Computed properties of YRu2In2C (P4/mmm)

This crystal was built from YRu2Zn2C (P4/mmm) by replacing Zn by In.

r2SCAN: meta-GGA DFT, gave the structure
HSE06: hybrid DFT, relaxed for itself

Computing times, on virtual CPUs of a shared AMD EPYC server
Method | k-points | One run
r2SCAN | 10×10×7 | 45 s on 1 CPU
r2SCAN+SOC | 10×10×7 | 52 s on 2 CPUs
HSE06 | 8×8×6 | 44 s on 4 CPUs
PBEsol+DMFT (w2dynamics) | 10×10×6 | not given
One run is the wall time to compute the 6-atom cell from scratch, at fixed geometry with those k-points, plus any analysis of its bands, orbitals and charges, which differs between methods. DMFT's k-points and times are for primitive cells, which can have fewer atoms, and one run covers its bands and all the iterations of its loop.

A machine-learned potential finds that this structure, once disturbed, distorts and gains at least 90 meV per atom. The formation energy's elemental references include diamond-cubic C. The plasma energy is the unscreened one, from the bands' slopes on the Fermi surface, which was sampled on a fine grid of its own, and not on the k-mesh. It is not the plasmon's energy, which is shifted by transitions between bands. Among metals that have been measured, Drude fits to optical data mostly come within 10% of such values for simple and noble metals. They are up to about 40% lower for transition metals and their compounds, and lower still for strongly correlated ones. The mean over directions is a root mean square. The product ρλ of resistivity and mean free path follows from the Fermi surface alone, which was sampled on a fine grid of its own, and not on the k-mesh. It assumes one mean free path λ for all electrons, and gives neither ρ nor λ by itself. The smaller it is, the less resistivity a thin film's or wire's surfaces add. As a guide to real films it is rough: among metals that have been measured, fits to resistivity against thickness match it for some, and are larger for most, at times tenfold. The mean over directions is a harmonic one, and can be far from the value in any one direction: here the values in the basal plane and along c differ by a factor of up to 1.7. HSE06 tends to make a metal's bands too wide and its moments too large, so a GGA is often nearer to measurement.

The crystal is tetragonal (P4/mmm). Its primitive cell in POSCAR format:
YRu2In2C
1.0
4.1393 0 0
0 4.1393 0
0 0 6.1681
C In Y Ru
1 2 1 2
Direct
0 0 0.5
0.5 0.5 0.2215
0.5 0.5 0.7785
0 0 0
0 0.5 0.5
0.5 0 0.5

Property | r2SCAN | HSE06
Formation energy (eV/atom) | −0.193 | −0.223
Volume per atom (Å³) | 17.61 | 17.45
Drude plasma energy (mean over directions), in eV | 3.62 | n/a
Resistivity times mean free path, ρλ (mean over directions), in 10⁻¹⁶ Ω m² | 15.2 | n/a

It has no band gap in r2SCAN, and the states at the Fermi level are mainly Ru d and Y d. It has none in HSE06 either. Dynamical mean-field theory (PBEsol+DMFT in w2dynamics; U = 4.7 eV and J = 0.62 eV on Ru d) describes the paramagnet at 600 K. Such results depend on U and J. The paramagnet is a Fermi liquid. It has a mass enhancement of 1.1 and no large unscreened d moment.

At 0 K, PBEsol in a DFT program finds it unstable, with imaginary vibration at the zone centre (down to 48i cm⁻¹).